PbCdO2 (P4mm)

PbCdO2 was modelled from SnZnO2 (P4mm; itself made from SnO by substitution) by replacing Sn by Pb, then replacing Zn by Cd.

Method
The geometry is from rev-vdW-DF2 (VASP, 520 eV cutoff) under symmetry constraints. Single-point runs followed with the hybrid HSE06@PBE (GPAW), r2SCAN (GPAW) and all-electron LDA (FLEUR).

Computing times, on virtual CPUs of a shared server
Method | k-points | One run
rev-vdW-DF2 (VASP) | 10×10×10 | not given
LDA (FLEUR) | 10×10×10 | not given
r2SCAN (GPAW) | 10×10×10 | 4.3 min on 4 CPUs
HSE06@PBE (GPAW) | 6×6×5 | 3.7 min on 4 CPUs
One run is the wall time to compute the 4-atom cell from scratch, at fixed geometry with those k-points, plus any analysis of its bands, orbitals and charges, which differs between methods.

The HSE06@PBE k-mesh misses a band edge, which was reached by a step of 0.21 eV along the rev-vdW-DF2 bands. Spin-orbit coupling is left out of the properties listed below, though the crystal holds Pb.

Structure
{"space_group": "P4mm (No. 99)", "abc_angstrom": [4.263, 4.263, 3.926], "angles": [90, 90, 90], "sites": [["O", "2c", 0, 0.5, 0.032], ["Cd", "1a", 0, 0, 0.1892], ["Pb", "1b", 0.5, 0.5, 0.7469]]}

Cd has 4 O at 2.22 Å; Pb has 4 O at 2.41 Å.

Properties
Property | Method and value
Band gap (eV) | rev-vdW-DF2 gives 1.42, HSE06@PBE gives 2.51, r2SCAN gives 1.72, LDA gives 1.38
Formation energy (eV/atom) | rev-vdW-DF2 gives −1.029
Volume per atom (Å³) | rev-vdW-DF2 gives 17.83
Harmonic-mean electron mass (m_e) | LDA gives 0.678

In rev-vdW-DF2 the gap is indirect; the valence edge is mainly O p; the conduction edge is mainly Cd s and O p.